Computed properties of Co2ZrTiO6 (R3)

This crystal was modelled from Ni2ZrTiO6 (R3; itself made from NiTiO3 by substitution) by replacing Ni by Co.

Method
Structure relaxed by PBE in the program VASP. Relaxed separately: the machine-learned potential SevenNet-l3i5.

Computing times, on virtual CPUs of a shared server
Method | k-points | One run
PBE (VASP) | 6×6×6 | 4.5 min on 2 CPUs
SevenNet-l3i5 | n/a | under 1 s on 1 CPU
One run is the wall time to compute the 10-atom cell from scratch, at fixed geometry with those k-points, plus any analysis of its bands, orbitals and charges, which differs between methods.

Bulk Co2ZrTiO6 was computed with parallel spins. At its relaxed geometry under PBE, one antiparallel start ends about 45 meV per magnetic atom higher, and no other order was tried.

Structure
The crystal is trigonal (R3). Its primitive cell in JSON:
{"lattice_angstrom": [[0.0, 3.0179, -4.6684], [2.6136, -1.509, -4.6684], [-2.6136, -1.509, -4.6684]], "species": ["O", "O", "O", "O", "O", "O", "Ti", "Co", "Co", "Zr"], "fractional": [[0.5387, 0.949, 0.2547], [0.2547, 0.5387, 0.949], [0.949, 0.2547, 0.5387], [0.4282, 0.0515, 0.7761], [0.7761, 0.4282, 0.0515], [0.0515, 0.7761, 0.4282], [0.1441, 0.1441, 0.1441], [0.6447, 0.6447, 0.6447], [0.3539, 0.3539, 0.3539], [0.859, 0.859, 0.859]]}

Properties
Property | PBE | SevenNet-l3i5
Band gap (eV) | 0.14 | n/a
Formation energy (eV/atom) | −2.159 | n/a
Spin moment per atom (μB) | 0.60 | n/a
Volume per atom (Å³) | 11.05 | 11.27

The PBE gap is so narrow that the bands may be crossed or inverted. Local-orbital LDA in the program CP2K has no result, as it didn't converge within the allowed steps.

Stability
At 0 K, SevenNet-l3i5 finds no imaginary vibration in a supercell of 80 atoms.